Tetragonal AgInSi from first principles

This crystal was derived from CuInSn (I4mm; itself made from In by substitution) by replacing Sn by Si, then replacing Cu by Ag.

How was it computed?
VASP relaxed the cell in rev-vdW-DF2, with PBE PAW potentials (Si, Ag, In_d), a 500 eV cutoff, Gaussian smearing of 0.1 eV. That geometry also served for r2SCAN+rVV10 (VASP).

Computing times, on virtual CPUs of a shared server
Method | k-points | One run
rev-vdW-DF2 (VASP) | 12×12×12 | 1.8 min on 1 CPU
r2SCAN+rVV10 (VASP) | 12×12×12 | 4.8 min on 2 CPUs
One run is the wall time to compute the 3-atom cell from scratch, at fixed geometry with those k-points, plus any analysis of its bands, orbitals and charges, which differs between methods.

A machine-learned potential finds that this structure, once disturbed, distorts and gains at least 89 meV per atom. The density of states is a broadened average over interpolated bands, and can be 20% or more from the value at the Fermi level itself. The Fermi velocity is from interpolated bands, which at times puts it 10 to 20% too low.

Where are the atoms?
data_AgInSi
_symmetry_space_group_name_H-M 'I4mm'
_symmetry_Int_Tables_number 107
_cell_length_a 3.082
_cell_length_b 3.082
_cell_length_c 12.334
_cell_angle_alpha 90
_cell_angle_beta 90
_cell_angle_gamma 90
loop_
_atom_site_label
_atom_site_fract_x
_atom_site_fract_y
_atom_site_fract_z
Ag1 0 0 0.9866
In1 0 0 0.6651
Si1 0 0 0.3483

What does the calculation predict?
Formation energy (eV/atom): rev-vdW-DF2 gives 0.300
Volume per atom (Å³): rev-vdW-DF2 gives 19.52
Density of states at E_F (states/eV per atom): rev-vdW-DF2 gives 0.43, r2SCAN+rVV10 gives 0.40
Mean Fermi velocity (10⁵ m/s): rev-vdW-DF2 gives 9.9, r2SCAN+rVV10 gives 10.7

It has no band gap in rev-vdW-DF2.

What is known of its stability?
In rev-vdW-DF2 it is unstable against its elements.